Crystal record: BeCdHg2Zn4Se4Te4 (Fmm2)

BeCdHg2Zn4Se4Te4 was modelled from CdZnSeTe (Pmm2; itself made from CdZnSe2 by substitution) by making a 1 + 1 superlattice of Cd and Hg (010) planes ({100} on the underlying tetragonal axes), then replacing 50% of the Cd by Be in an ordered pattern.

How was it computed?
We optimised the atoms and lattice with plane-wave PBEsol in VASP, keeping the symmetry. We then ran the hybrid HSE06 (VASP) on the result.

Computing times, on virtual CPUs of a shared server
Method | k-points | One run
PBEsol (VASP) | 4×4×4 | not given
GLLB-SC (GPAW) | 4×4×4 | 2.4 min on 6 CPUs
HSE06 (VASP) | 2×2×2 | not given
One run is the wall time to compute the 16-atom cell from scratch, at fixed geometry with those k-points, plus any analysis of its bands, orbitals and charges, which differs between methods.

Spin-orbit coupling is left out of the properties listed below, though the crystal holds Hg and Te.

Where are the atoms?
The crystal is orthorhombic (Fmm2). Its primitive cell in extended XYZ format, in Å:
16
Lattice="-5.9137 4.2215 0 5.9137 4.2215 0 0 -4.2215 -8.4765" pbc="T T T"
Zn 2.853 2.098 -6.257
Zn -3.061 2.123 -6.257
Zn 2.853 2.098 -2.219
Zn -3.061 2.123 -2.219
Se 1.525 4.221 -6.035
Se 1.562 0 -6.419
Se 1.525 4.221 -2.442
Se -4.352 4.221 -2.058
Hg 0.095 4.221 -0.196
Hg 0.095 4.221 -8.28
Be 0.164 4.221 -4.238
Cd 0.08 0 -4.238
Te -1.693 6.332 0
Te -1.693 2.111 0
Te 4.511 1.898 -4.238
Te -1.403 2.323 -4.238

What does the calculation predict?
Property | PBEsol | HSE06
Band gap (eV) | 0.35 | 1.28
Formation energy (eV/atom) | −0.402 | n/a
Volume per atom (Å³) | 26.45 | n/a

In PBEsol the gap is direct in this ordered cell; the valence edge is mainly Te p and Se p.

What is known of its stability?
At 0 K, the machine-learned potential PET-OMat-S+D3(BJ) finds no imaginary vibration in a supercell of 64 atoms. Its PBEsol energy of mixing from CdHgZn2Se2Te2 and BeHgZn2Se2Te2 in the Pmm2 structure is +4 meV/atom.